Relaxed structures: Au4AlGa

In Au4AlGa, every Au atom was replaced by Cu or Ag. Each began in the structure of Au4AlGa, and the atoms and the lattice relaxed within its symmetry.

Au4AlGa (Pmc21), relaxed in r2SCAN:
{"group": "Pmc2_1", "cell": {"a": 3.271, "b": 9.025, "c": 6.892}, "sites": [["Al", "2a", 0, 0.477, 0.1463], ["Au", "2a", 0, 0.1214, 0.5624], ["Au", "2a", 0, 0.1905, 0.1515], ["Au", "2b", 0.5, 0.3337, 0.8516], ["Au", "2b", 0.5, 0.3638, 0.4301], ["Ga", "2b", 0.5, 0.0451, 0.8582]]}

Au4AlGa (Pmc21), relaxed in PBEsol:
{"group": "Pmc2_1", "cell": {"a": 3.241, "b": 8.926, "c": 6.836}, "sites": [["Al", "2a", 0, 0.4748, 0.1371], ["Au", "2a", 0, 0.1338, 0.5774], ["Au", "2a", 0, 0.1816, 0.1516], ["Au", "2b", 0.5, 0.3299, 0.8497], ["Au", "2b", 0.5, 0.3647, 0.4189], ["Ga", "2b", 0.5, 0.0341, 0.8653]]}

Au4AlGa (Pmc21), relaxed in HSE06:
{"group": "Pmc2_1", "cell": {"a": 3.256, "b": 9.019, "c": 6.881}, "sites": [["Al", "2a", 0, 0.4743, 0.1375], ["Au", "2a", 0, 0.1321, 0.5752], ["Au", "2a", 0, 0.1829, 0.1517], ["Au", "2b", 0.5, 0.3307, 0.8489], ["Au", "2b", 0.5, 0.3657, 0.4205], ["Ga", "2b", 0.5, 0.0369, 0.8662]]}

Cu4AlGa (Pmmm), unstable to distortion according to a learned potential, relaxed in PBEsol:
{"group": "Pmmm", "cell": {"a": 2.872, "b": 3.222, "c": 7.98}, "sites": [["Al", "1a", 0, 0, 0], ["Cu", "2q", 0, 0, 0.3313], ["Cu", "2t", 0.5, 0.5, 0.1666], ["Ga", "1h", 0.5, 0.5, 0.5]]}

Cu4AlGa (Pmmm), unstable to distortion according to a learned potential, relaxed in HSE06:
{"group": "Pmmm", "cell": {"a": 2.97, "b": 3.112, "c": 8.302}, "sites": [["Al", "1a", 0, 0, 0], ["Cu", "2q", 0, 0, 0.3306], ["Cu", "2t", 0.5, 0.5, 0.1649], ["Ga", "1h", 0.5, 0.5, 0.5]]}

Ag4AlGa (Pmc21), relaxed in PBEsol:
{"group": "Pmc2_1", "cell": {"a": 3.156, "b": 9.11, "c": 6.777}, "sites": [["Ag", "2a", 0, 0.1466, 0.5931], ["Ag", "2a", 0, 0.1736, 0.1495], ["Ag", "2b", 0.5, 0.3314, 0.8518], ["Ag", "2b", 0.5, 0.3565, 0.4049], ["Al", "2a", 0, 0.4768, 0.1283], ["Ga", "2b", 0.5, 0.0257, 0.8724]]}

Ag4AlGa (Pmc21), relaxed in HSE06:
{"group": "Pmc2_1", "cell": {"a": 3.219, "b": 9.283, "c": 6.815}, "sites": [["Ag", "2a", 0, 0.1488, 0.5965], ["Ag", "2a", 0, 0.1735, 0.1474], ["Ag", "2b", 0.5, 0.3325, 0.8539], ["Ag", "2b", 0.5, 0.3562, 0.4016], ["Al", "2a", 0, 0.4794, 0.1276], ["Ga", "2b", 0.5, 0.0228, 0.873]]}

Cu4AlGa (Pmc21), held on the lattice of Au4AlGa, relaxed in r2SCAN:
{"group": "Pmc2_1", "cell": {"a": 3.272, "b": 9.018, "c": 6.89}, "sites": [["Al", "2a", 0, 0.4661, 0.116], ["Cu", "2a", 0, 0.1637, 0.5908], ["Cu", "2a", 0, 0.1698, 0.2123], ["Cu", "2b", 0.5, 0.3465, 0.8022], ["Cu", "2b", 0.5, 0.358, 0.4052], ["Ga", "2b", 0.5, 0.0376, 0.8735]]}

Cu4AlGa (Pmc21), held on the lattice of Au4AlGa, relaxed in PBEsol:
{"group": "Pmc2_1", "cell": {"a": 3.241, "b": 8.926, "c": 6.836}, "sites": [["Al", "2a", 0, 0.4605, 0.1084], ["Cu", "2a", 0, 0.1596, 0.591], ["Cu", "2a", 0, 0.1609, 0.2075], ["Cu", "2b", 0.5, 0.349, 0.798], ["Cu", "2b", 0.5, 0.3539, 0.4031], ["Ga", "2b", 0.5, 0.0447, 0.892]]}
